Relaxed structures: H2ZnSO5

One point defect at a time was put into H2ZnSO5: H vacancy; O vacancy (next to 1 H and 1 S). The perfect cell has 36 atoms. Its lattice was held, and the atoms relaxed.

H2ZnSO5 (C2/c), relaxed in HSE06:
{"group": "C2/c", "cell": {"a": 6.808, "b": 7.806, "c": 7.569, "beta": 115.32}, "sites": [["H", "8f", 0.0892, 0.0435, 0.7075], ["O", "4e", 0, 0.1171, 0.75], ["O", "8f", 0.0217, 0.3068, 0.1008], ["O", "8f", 0.1957, 0.4758, 0.8401], ["S", "4e", 0, 0.414, 0.25], ["Zn", "4c", 0.25, 0.25, 0]]}

H2ZnSO5 (C2/c), relaxed in PBEsol:
{"group": "C2/c", "cell": {"a": 6.703, "b": 7.835, "c": 7.499, "beta": 115.95}, "sites": [["H", "8f", 0.0941, 0.0461, 0.7069], ["O", "4e", 0, 0.1209, 0.75], ["O", "8f", 0.0138, 0.307, 0.0938], ["O", "8f", 0.2025, 0.4744, 0.8376], ["S", "4e", 0, 0.4139, 0.25], ["Zn", "4c", 0.25, 0.25, 0]]}

A neutral H vacancy in H2ZnSO5 (C2/c), 36-atom cell, spin-polarized, relaxed in HSE06:
35
Lattice="6.8077 0 0.0131 -0.1538 -3.9032 -6.8427 -0.1538 3.9032 -6.8427" pbc="T T T"
O 1.191 -0.165 -12.552
S 2.255 0.685 -11.965
H 5.548 -0.089 -11.867
O 5.688 0.877 -11.948
O 3.294 -0.173 -11.355
O 1.658 1.554 -10.944
Zn 3.148 -1.919 -10.272
Zn -0.186 1.955 -10.214
O 1.276 -1.528 -9.518
O 6.42 0.191 -9.16
H 4.778 -0.304 -8.849
O 4.035 -0.88 -8.557
S 0.638 -0.666 -8.522
H 3.284 -0.31 -8.268
O 1.675 0.202 -7.911
O -0.02 -1.478 -7.499
O 3.41 2.407 -7.535
Zn 4.88 -1.95 -6.874
Zn 1.526 1.995 -6.81
O 3.029 -2.395 -6.167
O 6.446 1.472 -6.17
O 4.771 -0.215 -5.711
H 3.148 0.345 -5.408
S 5.817 0.662 -5.126
O 2.408 0.927 -5.12
H 1.662 0.355 -4.828
O 0.045 -0.185 -4.498
O 5.193 1.546 -4.137
O 4.867 -1.51 -2.71
O 3.184 0.193 -2.348
H 1.564 -0.307 -1.979
O 0.816 -0.878 -1.686
S 4.212 -0.667 -1.71
H 0.072 -0.303 -1.395
O 5.244 0.2 -1.081

A neutral H vacancy in H2ZnSO5 (C2/c), 36-atom cell, spin-polarized, relaxed in PBEsol:
35
Lattice="6.7029 0 -0.0343 -0.1049 -3.9175 -6.7427 -0.1049 3.9175 -6.7427" pbc="T T T"
O 1.225 -0.185 -12.377
S 2.321 0.679 -11.809
H 5.158 0.265 -11.609
O 3.374 -0.215 -11.235
O 1.74 1.527 -10.752
Zn 6.5 1.911 -10.226
Zn 3.196 -1.949 -10.113
O 1.322 -1.503 -9.473
O 6.341 0.2 -9.055
H 4.847 -0.388 -8.714
O 4.078 -0.973 -8.414
S 0.715 -0.659 -8.424
H 3.319 -0.38 -8.115
O 1.786 0.229 -7.85
O 0.123 -1.489 -7.364
O 3.422 2.446 -7.367
Zn 1.534 1.982 -6.757
Zn 4.965 -2.003 -6.696
O 6.371 1.495 -6.167
O 3.022 -2.411 -6.134
O 4.702 -0.199 -5.645
H 3.182 0.384 -5.368
O 5.842 -2.889 -5.12
S 5.777 0.689 -5.083
O 2.417 0.974 -5.073
H 1.65 0.389 -4.768
O 0.145 -0.168 -4.437
O 5.179 1.556 -4.05
O 4.737 -1.567 -2.723
O 3.081 0.186 -2.325
H 1.539 -0.383 -2.02
O 0.783 -0.972 -1.711
S 4.146 -0.674 -1.708
H 0.013 -0.386 -1.414
O 5.223 0.203 -1.148

A neutral H vacancy in H2ZnSO5 (C2/c), 36-atom cell, spin-polarized, relaxed in r2SCAN:
35
Lattice="6.8225 0 -0.0138 -0.1273 -3.8561 -6.7327 -0.1273 3.8561 -6.7327" pbc="T T T"
O 1.191 -0.11 -12.336
S 2.307 0.739 -11.767
O 5.892 0.913 -11.843
H 5.636 -0.016 -11.689
O 3.328 -0.178 -11.212
Zn 3.209 -1.902 -10.093
Zn 6.611 1.896 -10.136
O 1.316 -1.533 -9.427
O 4.712 2.291 -9.422
O 6.459 0.173 -9.055
H 4.848 -0.333 -8.707
O 4.101 -0.907 -8.408
S 0.683 -0.682 -8.408
H 3.365 -0.326 -8.099
O 1.726 0.198 -7.806
O 0.049 -1.506 -7.374
O 3.426 2.361 -7.377
Zn 4.993 -1.984 -6.69
Zn 1.529 1.963 -6.732
O 3.043 -2.312 -6.103
O 6.471 1.492 -6.12
O 4.802 -0.207 -5.635
H 3.162 0.348 -5.364
S 5.85 0.685 -5.059
O 2.426 0.932 -5.06
H 1.688 0.355 -4.744
O 0.073 -0.158 -4.401
O 5.225 1.571 -4.064
O 1.866 -2.259 -3.991
O 3.174 0.17 -2.337
H 1.523 -0.306 -1.989
O 0.793 -0.889 -1.672
S 4.204 -0.692 -1.694
H 0.039 -0.319 -1.378
O 5.255 0.175 -1.087

A neutral O vacancy (next to 1 H and 1 S) in H2ZnSO5 (C2/c), 36-atom cell, relaxed in HSE06:
35
Lattice="6.8077 0 0.0131 -0.1538 -3.9032 -6.8427 -0.1538 3.9032 -6.8427" pbc="T T T"
O 1.214 -0.145 -12.629
H -0.159 0.449 -12.342
O 5.775 0.866 -12.006
S 2.351 0.649 -11.934
H 5.24 0.113 -11.717
O 1.333 -1.51 -9.523
O 4.718 2.284 -9.51
O 6.443 0.163 -9.186
H 4.826 -0.356 -8.883
O 4.047 -0.9 -8.618
S 0.661 -0.665 -8.522
H 3.335 -0.307 -8.29
O 1.679 0.206 -7.892
O -0.005 -1.499 -7.521
O 3.469 2.363 -7.457
Zn 4.931 -1.989 -6.772
Zn 1.529 2.013 -6.799
O 3.09 -2.404 -6.195
O 6.425 1.495 -6.209
O 4.732 -0.163 -5.719
H 3.048 0.315 -5.36
S 5.739 0.76 -5.152
O 2.356 0.939 -5.047
H 1.572 0.415 -4.762
O -0.081 -0.018 -4.383
O 5.044 1.741 -4.282
O 1.775 -2.294 -4.185
Zn -0.041 -1.951 -3.443
Zn 3.305 1.815 -3.286
O 3.188 0.073 -2.322
H 1.589 -0.395 -2.009
O 0.82 -0.939 -1.723
S 4.249 -0.749 -1.671
H 0.092 -0.342 -1.441
O 5.273 0.167 -1.119

A neutral O vacancy (next to 1 H and 1 S) in H2ZnSO5 (C2/c), 36-atom cell, relaxed in PBEsol:
35
Lattice="6.7029 0 -0.0343 -0.1049 -3.9175 -6.7427 -0.1049 3.9175 -6.7427" pbc="T T T"
O 1.235 -0.173 -12.429
H -0.038 0.424 -12.158
O 5.766 0.895 -11.865
S 2.421 0.63 -11.767
H 5.199 0.154 -11.554
O 4.685 2.299 -9.458
O 1.336 -1.529 -9.425
O 6.35 0.175 -9.075
H 4.843 -0.366 -8.779
O 4.041 -0.926 -8.511
S 0.704 -0.669 -8.394
H 3.294 -0.33 -8.182
O 1.765 0.213 -7.804
O 0.069 -1.492 -7.346
O 3.496 2.387 -7.337
Zn 4.893 -1.992 -6.718
Zn 1.554 2.018 -6.72
O 3.055 -2.43 -6.17
O 6.341 1.481 -6.235
O 4.64 -0.174 -5.645
H 3.085 0.351 -5.31
S 5.689 0.762 -5.129
O 2.359 0.979 -5
H 1.551 0.444 -4.706
O 0.013 -0.031 -4.343
O 5.035 1.762 -4.229
O 1.826 -2.335 -4.068
Zn -0.012 -1.962 -3.402
Zn 3.274 1.839 -3.272
O 3.106 0.095 -2.309
H 1.611 -0.412 -2.002
O 0.821 -0.97 -1.709
S 4.198 -0.742 -1.688
H 0.064 -0.365 -1.425
O 5.253 0.189 -1.169

A neutral O vacancy (next to 1 H and 1 S) in H2ZnSO5 (C2/c), 36-atom cell, relaxed in r2SCAN:
35
Lattice="6.8225 0 -0.0138 -0.1273 -3.8561 -6.7327 -0.1273 3.8561 -6.7327" pbc="T T T"
O 1.257 -0.165 -12.403
H -0.109 0.425 -12.14
O 5.832 0.838 -11.827
S 2.409 0.635 -11.716
H 5.312 0.074 -11.524
O 1.358 -1.545 -9.376
O 4.753 2.222 -9.407
O 6.489 0.152 -9.061
H 4.876 -0.332 -8.757
O 4.093 -0.879 -8.491
S 0.699 -0.681 -8.373
H 3.384 -0.283 -8.15
O 1.735 0.198 -7.764
O 0.041 -1.501 -7.346
O 3.516 2.326 -7.334
Zn 4.965 -1.975 -6.684
Zn 1.563 1.984 -6.711
O 6.449 1.49 -6.191
O 3.122 -2.389 -6.109
O 4.745 -0.161 -5.655
H 3.059 0.283 -5.293
S 5.764 0.775 -5.112
O 2.374 0.921 -4.984
H 1.587 0.407 -4.678
O -0.068 0.001 -4.303
O 5.074 1.779 -4.25
O 1.807 -2.242 -4.084
Zn -0.037 -1.923 -3.392
Zn 3.322 1.839 -3.281
O 3.204 0.081 -2.33
H 1.601 -0.364 -2.008
O 0.835 -0.91 -1.705
S 4.265 -0.747 -1.678
H 0.107 -0.309 -1.416
O 5.304 0.175 -1.139
